Relaxed structures: CaSeO4

In CaSeO4, every Se atom was replaced by S or Te. Each began in the structure of CaSeO4, and the atoms and the lattice relaxed within its symmetry.

CaSeO4 (I41/a), relaxed in AM05 (SIESTA):
{"group": "I4_1/a", "origin": 2, "cell": {"a": 5.084, "c": 11.701}, "sites": [["Ca", "4a", 0, 0.25, 0.125], ["O", "16f", 0.1396, 0.0046, 0.7031], ["Se", "4b", 0, 0.25, 0.625]]}

CaSO4 (I41/a), relaxed in AM05 (SIESTA):
{"group": "I4_1/a", "origin": 2, "cell": {"a": 4.843, "c": 11.718}, "sites": [["Ca", "4a", 0, 0.25, 0.125], ["O", "16f", 0.1093, 0.016, 0.6964], ["S", "4b", 0, 0.25, 0.625]]}

CaSO4 (I41/a), held on the lattice of CaSeO4, relaxed in PBEsol (VASP):
{"group": "I4_1/a", "origin": 2, "cell": {"a": 5.054, "c": 11.59}, "sites": [["Ca", "4a", 0, 0.25, 0.125], ["O", "16f", 0.1004, 0.0245, 0.6962], ["S", "4b", 0, 0.25, 0.625]]}

CaSO4 (I41/a), held on the lattice of CaSeO4, relaxed in r2SCAN (VASP):
{"group": "I4_1/a", "origin": 2, "cell": {"a": 5.066, "c": 11.63}, "sites": [["Ca", "4a", 0, 0.25, 0.125], ["O", "16f", 0.0982, 0.0261, 0.6956], ["S", "4b", 0, 0.25, 0.625]]}
